Relaxed structures: AlBN2

Hydrostatic pressure was applied to AlBN2. The atoms and the lattice relaxed at each pressure.

AlBN2 (Amm2), unstable to distortion according to a learned potential, relaxed in rev-vdW-DF2 (VASP) (doubtful):
{"group": "Amm2", "cell": {"a": 5.602, "b": 2.785, "c": 15.08}, "sites": [["Al", "2a", 0, 0, 0.6184], ["Al", "2b", 0.5, 0, 0.0537], ["Al", "2b", 0.5, 0, 0.3755], ["B", "2a", 0, 0, 0.2916], ["B", "2a", 0, 0, 0.9435], ["B", "2b", 0.5, 0, 0.717], ["N", "2a", 0, 0, 0.0419], ["N", "2a", 0, 0, 0.3922], ["N", "2a", 0, 0, 0.7443], ["N", "2b", 0.5, 0, 0.2588], ["N", "2b", 0.5, 0, 0.6226], ["N", "2b", 0.5, 0, 0.9406]]}

AlBN2 (Amm2), at 1 GPa, relaxed in rev-vdW-DF2 (VASP):
{"group": "Amm2", "cell": {"a": 5.47, "b": 2.783, "c": 15.082}, "sites": [["Al", "2a", 0, 0, 0.3816], ["Al", "2b", 0.5, 0, 0.6243], ["Al", "2b", 0.5, 0, 0.9463], ["B", "2a", 0, 0, 0.0568], ["B", "2a", 0, 0, 0.7089], ["B", "2b", 0.5, 0, 0.2826], ["N", "2a", 0, 0, 0.2559], ["N", "2a", 0, 0, 0.6082], ["N", "2a", 0, 0, 0.9583], ["N", "2b", 0.5, 0, 0.0592], ["N", "2b", 0.5, 0, 0.3771], ["N", "2b", 0.5, 0, 0.7409]]}

AlBN2 (Amm2), at 2 GPa, relaxed in rev-vdW-DF2 (VASP):
{"group": "Amm2", "cell": {"a": 5.357, "b": 2.782, "c": 15.085}, "sites": [["Al", "2a", 0, 0, 0.6184], ["Al", "2b", 0.5, 0, 0.0538], ["Al", "2b", 0.5, 0, 0.3759], ["B", "2a", 0, 0, 0.2908], ["B", "2a", 0, 0, 0.943], ["B", "2b", 0.5, 0, 0.7178], ["N", "2a", 0, 0, 0.0416], ["N", "2a", 0, 0, 0.3915], ["N", "2a", 0, 0, 0.7439], ["N", "2b", 0.5, 0, 0.2593], ["N", "2b", 0.5, 0, 0.6232], ["N", "2b", 0.5, 0, 0.9409]]}

AlBN2 (Amm2), at 3 GPa, relaxed in rev-vdW-DF2 (VASP) (doubtful):
{"group": "Amm2", "cell": {"a": 5.26, "b": 2.781, "c": 15.088}, "sites": [["Al", "2a", 0, 0, 0.3816], ["Al", "2b", 0.5, 0, 0.624], ["Al", "2b", 0.5, 0, 0.9462], ["B", "2a", 0, 0, 0.0572], ["B", "2a", 0, 0, 0.7096], ["B", "2b", 0.5, 0, 0.2819], ["N", "2a", 0, 0, 0.2563], ["N", "2a", 0, 0, 0.6088], ["N", "2a", 0, 0, 0.9585], ["N", "2b", 0.5, 0, 0.059], ["N", "2b", 0.5, 0, 0.3766], ["N", "2b", 0.5, 0, 0.7405]]}
